Hexagonal Tl2Ag2SeTe from first principles

This crystal was derived from Rb2Ag2SeTe (P-6m2) by replacing Rb by Tl.

Our DFT code relaxed the cell in r2SCAN, with our DFT code's soft PAW datasets, plane waves to 500 eV, Gaussian smearing of 0.02 eV. A copy was also relaxed with the hybrid HSE06 (our DFT code), PBEsol (our DFT code) and the machine-learned potential MACE-MPA-0.

Computing times, on virtual CPUs of a shared AMD EPYC server
Method | k-points | One run
r2SCAN (our DFT code) | 7×7×3 | 42 s on 1 CPU
r2SCAN (VASP) | 7×7×3 | not given
PBEsol (our DFT code) | 7×7×3 | 26 s on 1 CPU
SCAN (GPAW) | 7×7×3 | not given
SCAN+rVV10 (VASP) | 7×7×3 | not given
HISS (our DFT code) | 4×4×2 | 84 s on 1 CPU
HSE06 (our DFT code) | 4×4×2 | 74 s on 1 CPU
MACE-MPA-0 | n/a | under 1 s on 1 CPU
One run is the wall time to compute the 6-atom cell from scratch, at fixed geometry with those k-points, plus any analysis of its bands, orbitals and charges, which differs between methods. Semilocal runs correct the energies, forces and stresses of HISS (our DFT code) and HSE06 (our DFT code) for a coarse k-mesh, and a single run's time leaves them out.

Spin-orbit coupling is left out of the properties listed below, though the crystal holds Te and Tl. The HSE06 k-mesh is coarse, which can put its gap about 0.1 eV off.

data_Tl2Ag2SeTe
_symmetry_space_group_name_H-M 'P-6m2'
_symmetry_Int_Tables_number 187
_cell_length_a 4.682
_cell_length_b 4.682
_cell_length_c 8.979
_cell_angle_alpha 90
_cell_angle_beta 90
_cell_angle_gamma 120
loop_
_atom_site_label
_atom_site_fract_x
_atom_site_fract_y
_atom_site_fract_z
Se1 0.6667 0.3333 0
Tl1 0 0 0.2358
Ag1 0.3333 0.6667 0
Ag2 0.6667 0.3333 0.5
Te1 0.3333 0.6667 0.5

Property | r2SCAN | HSE06 | PBEsol | MACE-MPA-0
Band gap (eV) | 0.08 | 0.32 | 0.00 | n/a
Formation energy (eV/atom) | −0.271 | −0.290 | −0.160 | −0.247
Volume per atom (Å³) | 28.41 | 28.98 | 26.66 | 29.81
Bulk modulus (GPa) | n/a | n/a | 39 | 30
Harmonic-mean electron mass (m_e) | n/a | 0.057 | n/a | n/a
Harmonic-mean hole mass (m_e) | n/a | 0.12 | n/a | n/a
Shear modulus (GPa) | n/a | n/a | 15 | 10
Debye temperature from elasticity (K) | n/a | n/a | 148 | 123
Highest TO phonon at Γ (cm⁻¹) | 159 | n/a | 171 | 158

The r2SCAN gap is so narrow that the bands may be crossed or inverted.

At 0 K, r2SCAN finds a vibration that is very soft or unstable.